Relaxed structures: La3Au8Al3

One point defect at a time was put into La3Au8Al3: Au vacancy (site 1 of 4); Au vacancy (site 3 of 4); Au vacancy (site 4 of 4). The perfect cell has 28 atoms. Its lattice was held, and the atoms relaxed.

A neutral Au vacancy (site 1 of 4) in La3Au8Al3 (P-1), 28-atom cell, relaxed in r2SCAN (doubtful: the result may have an error that comes from the set-up or the analysis):
27
Lattice="3.478 -2.3025 7.6216 -8.4502 2.3025 0.0159 0 -9.2102 0" pbc="T T T"
La -0.081 -4.63 0.025
Au -6.263 0.03 0.246
Au -6.201 -4.624 0.3
Au -2.932 -4.614 1.214
Au -2.663 0.003 1.332
La -4.747 -6.958 1.993
La -4.742 -2.254 1.973
Au -1.462 -6.85 2.59
Au -1.473 -2.358 2.601
Al -7.261 0.045 2.613
Al -7.207 -4.651 2.661
Au 0.267 -4.609 3.337
Au 0.113 -9.203 3.366
Al -2.463 -4.602 3.776
Al -2.515 -9.208 3.981
Au -5.129 -4.62 4.305
Au -5.236 0.012 4.288
Al 2.201 -9.181 4.962
Al 2.272 -4.636 5.008
Au -3.464 -2.217 5.037
Au -3.473 -6.994 5.085
La -0.308 -6.92 5.676
La -0.276 -2.293 5.677
Au -2.256 -4.6 6.359
Au 1.286 -9.25 7.335
Au 1.302 -4.573 7.337
La -4.805 -9.187 7.464

A neutral Au vacancy (site 1 of 4) in La3Au8Al3 (P-1), 28-atom cell, relaxed in PBEsol (doubtful: the result may have an error that comes from the set-up or the analysis):
27
Lattice="3.3915 -2.2932 7.5493 -8.2799 2.2931 0.0338 0 -9.1724 0.0001" pbc="T T T"
Au -6.063 0.034 0.247
Au -6.023 -4.615 0.279
Au -2.896 -4.595 1.209
Au -2.665 0.001 1.316
La -4.693 -6.921 2.011
La -4.695 -2.254 1.997
Au -1.487 -6.839 2.58
Al -7.093 -4.624 2.595
Au -1.49 -2.339 2.562
Al -7.12 0.033 2.58
Au 0.117 -9.173 3.3
Au 0.227 -4.589 3.28
Al -2.433 -4.586 3.763
Al -2.461 -9.171 3.964
Au -5.06 -4.592 4.283
Au -5.118 0.007 4.289
Al 2.168 -9.153 4.954
Al 2.197 -4.603 4.987
Au -3.389 -2.24 5.024
Au -3.393 -6.932 5.055
La -0.257 -6.921 5.602
La -0.238 -2.254 5.607
Au -2.129 -4.582 6.326
Au 1.245 -9.203 7.309
Au 1.169 -4.56 7.281
La -4.735 -9.171 7.441
La 3.336 -6.865 7.54

A neutral Au vacancy (site 3 of 4) in La3Au8Al3 (P-1), 28-atom cell, relaxed in r2SCAN (doubtful: the result may have an error that comes from the set-up or the analysis):
27
Lattice="3.478 -2.3025 7.6216 -8.4502 2.3025 0.0159 0 -9.2102 0" pbc="T T T"
La -8.432 -2.318 0.049
La -0.028 -9.179 0.09
Au -6.24 -4.604 0.297
Au -6.264 0.003 0.292
Au -2.793 -4.661 1.206
Au -2.841 0.054 1.193
La -4.734 -6.899 1.931
La -4.708 -2.31 1.965
Au -1.464 -6.911 2.542
Al -7.224 -4.598 2.639
Al -7.214 -0.008 2.647
Au -1.451 -2.302 2.664
Au 0.231 -9.201 3.373
Au 0.218 -4.615 3.374
Al -2.48 -9.183 3.763
Al -2.49 -4.63 3.793
Au -5.199 -4.613 4.324
Au -5.17 0.002 4.318
Al 2.26 -9.219 5.023
Au -3.502 -6.889 5.019
Al 2.264 -4.6 5.023
Au -3.499 -2.324 4.996
La -0.206 -6.955 5.699
La -0.212 -2.255 5.693
Au -2.256 -9.214 6.325
Au -2.146 -4.601 6.35
Au 1.287 -4.608 7.353

A neutral Au vacancy (site 3 of 4) in La3Au8Al3 (P-1), 28-atom cell, relaxed in PBEsol (doubtful: the result may have an error that comes from the set-up or the analysis):
27
Lattice="3.3915 -2.2932 7.5493 -8.2799 2.2931 0.0338 0 -9.1724 0.0001" pbc="T T T"
La -0.051 -9.179 0.121
La -8.227 -2.249 0.052
Au -6.072 -4.583 0.279
Au -6.027 0.006 0.298
Au -2.761 -4.667 1.175
Au -2.893 0.071 1.156
La -4.704 -6.846 1.981
La -4.648 -2.324 2.004
Au -1.481 -6.898 2.491
Al -7.106 -4.561 2.585
Au -1.453 -2.282 2.592
Al -7.057 -0.02 2.613
Au 0.248 -9.162 3.331
Au 0.179 -4.593 3.327
Al -2.427 -9.152 3.706
Al -2.47 -4.608 3.766
Au -5.126 -4.596 4.33
Au -5.053 -0.003 4.33
Au -3.403 -6.843 5.005
Al 2.194 -4.573 5.012
Au -3.409 -2.337 5.002
Al 2.225 -9.195 5.076
La -0.177 -6.957 5.612
La -0.19 -2.222 5.594
Au -2.234 -9.174 6.271
Au -2.01 -4.585 6.312
Au 1.141 -4.59 7.3

A neutral Au vacancy (site 4 of 4) in La3Au8Al3 (P-1), 28-atom cell, relaxed in r2SCAN:
27
Lattice="3.478 -2.3025 7.6216 -8.4502 2.3025 0.0159 0 -9.2102 0" pbc="T T T"
La -0.016 -4.595 0.016
La -0.018 -0.016 0.033
Au -6.272 -4.599 0.311
Au -6.215 -0.008 0.317
Au -2.849 -4.582 1.225
Au -2.842 -0.022 1.236
La -4.75 -6.897 1.978
La -4.736 -2.31 2.003
Au -1.463 -6.928 2.623
Au -1.464 -2.278 2.61
Al -7.227 -4.573 2.671
Al -7.188 -0.024 2.682
Au 0.179 -4.589 3.34
Au 0.306 -9.214 3.352
Al -2.422 -9.176 3.771
Al -2.486 -4.648 3.77
Au -5.132 -4.542 4.332
Au -5.087 -0.071 4.323
Al 2.291 -9.228 5.036
Au -3.527 -6.905 5.012
Al 2.255 -4.593 4.961
La -0.271 -6.92 5.671
La -0.318 -2.29 5.674
Au -2.267 -9.241 6.323
Au -2.249 -4.575 6.316
Au 1.283 -4.595 7.298
Au 1.309 -9.219 7.357

A neutral Au vacancy (site 4 of 4) in La3Au8Al3 (P-1), 28-atom cell, relaxed in PBEsol:
27
Lattice="3.3915 -2.2932 7.5493 -8.2799 2.2931 0.0338 0 -9.1724 0.0001" pbc="T T T"
La -0.011 -9.17 0.026
La -0.023 -4.594 0.031
Au -6.068 -4.578 0.31
Au -6.044 -0.008 0.291
Au -2.865 -4.567 1.208
Au -2.822 -0.021 1.232
La -4.698 -6.877 2.013
La -4.69 -2.292 2.026
Au -1.46 -2.279 2.543
Au -1.474 -6.891 2.576
Al -7.085 -4.563 2.626
Al -7.059 -0.016 2.624
Au 0.267 -9.176 3.303
Au 0.181 -4.574 3.295
Al -2.444 -4.609 3.742
Al -2.397 -9.153 3.76
Au -5.032 -4.539 4.336
Au -5.003 -0.055 4.319
Al 2.229 -9.188 5.023
Au -3.425 -6.882 5.013
Al -6.043 -2.284 5
La -0.224 -6.883 5.581
La -0.279 -2.292 5.586
Au -2.163 -9.196 6.301
Au -2.176 -4.561 6.279
Au 1.187 -9.184 7.307
Au 1.195 -4.575 7.257
